Relaxed structures: WP

One point defect at a time was put into WP: P vacancy; W vacancy; C interstitial. The perfect cell has 36 atoms. Its lattice was held, and the atoms relaxed.

A neutral C interstitial in WP (P-6m2), 36-atom cell, relaxed in PBE (VASP):
{"group": "R3m", "cell": {"a": 9.739, "c": 19.271}, "sites": [["C", "3a", 0, 0, 0.8904], ["P", "9b", 0.2162, 0.1081, 0.3088], ["P", "9b", 0.217, 0.1085, 0.137], ["P", "9b", 0.2204, 0.4408, 0.6405], ["P", "9b", 0.2207, 0.4414, 0.4731], ["P", "9b", 0.2218, 0.4437, 0.3068], ["P", "9b", 0.2219, 0.4438, 0.1406], ["W", "9b", 0.0914, 0.5457, 0.5565], ["W", "9b", 0.1079, 0.554, 0.2235], ["W", "9b", 0.1095, 0.5547, 0.7221], ["W", "9b", 0.11, 0.2201, 0.7238], ["W", "9b", 0.1105, 0.2211, 0.3908], ["W", "9b", 0.1111, 0.2221, 0.2233]]}
